Ti12Sn3Pb (Imm2)

Ti12Sn3Pb was derived from Ti3Sn (Cmcm) by replacing 25% of the Sn by Pb in an ordered pattern.

Method
Our DFT code relaxed the cell in r2SCAN, with our DFT code's soft PAW datasets, plane waves to 500 eV, Gaussian smearing of 0.1 eV. That geometry also served for the hybrid HSE06 (our DFT code). A copy was also relaxed with PBEsol (our DFT code) and the machine-learned potential PET-MAD-S 1.6.

Computing times, on virtual CPUs of a shared AMD EPYC server
Method | k-points | One run
r2SCAN (our DFT code) | 6×6×6 | 1.9 min on 2 CPUs
r2SCAN (VASP) | 6×6×6 | not given
PBEsol (our DFT code) | 6×6×6 | 2.4 min on 1 CPU
r2SCAN+rVV10 (our DFT code) | 6×6×6 | 2.5 min on 2 CPUs
HSE06 (our DFT code) | 6×6×6 | 1.7 min on 16 CPUs
PET-MAD-S 1.6 | n/a | under 1 s on 1 CPU
One run is the wall time to compute the 16-atom cell from scratch, at fixed geometry with those k-points, plus any analysis of its bands, orbitals and charges, which differs between methods.

HSE06 tends to make a metal's bands too wide and its moments too large, so a GGA is often nearer to measurement. The density of states is a broadened average over interpolated bands, and can be 20% or more from the value at the Fermi level itself.

Structure
data_Ti12Sn3Pb
_symmetry_space_group_name_H-M 'Imm2'
_symmetry_Int_Tables_number 44
_cell_length_a 5.75
_cell_length_b 9.501
_cell_length_c 10.512
_cell_angle_alpha 90
_cell_angle_beta 90
_cell_angle_gamma 90
loop_
_atom_site_label
_atom_site_fract_x
_atom_site_fract_y
_atom_site_fract_z
Ti1 0.5 0 0.3207
Ti2 0 0 0.8218
Ti3 0 0.2481 0.1775
Ti4 0.2395 0 0.0755
Ti5 0.257 0 0.5713
Ti6 0.26 0.248 0.4273
Pb1 0 0.5 0.3327
Sn1 0 0 0.3324
Sn2 0 0.2493 0.6673

Properties
Property | r2SCAN | HSE06 | PBEsol | PET-MAD-S 1.6
Formation energy (eV/atom) | −0.283 | n/a | −0.300 | −0.275
Volume per atom (Å³) | 17.95 | n/a | 17.48 | 18.16
Bulk modulus (GPa) | n/a | n/a | 124 | 103
Density of states within 0.4 eV of E_F (states/eV per atom) | 1.05 | 0.72 | 1.16 | n/a
Shear modulus (GPa) | n/a | n/a | 42 | 28
Debye temperature from elasticity (K) | n/a | n/a | 323 | 267

It has no band gap in r2SCAN, and the states at the Fermi level are mainly Ti d. It has none in HSE06 either.

Stability
At 0 K, PBEsol finds no imaginary vibration at the zone centre.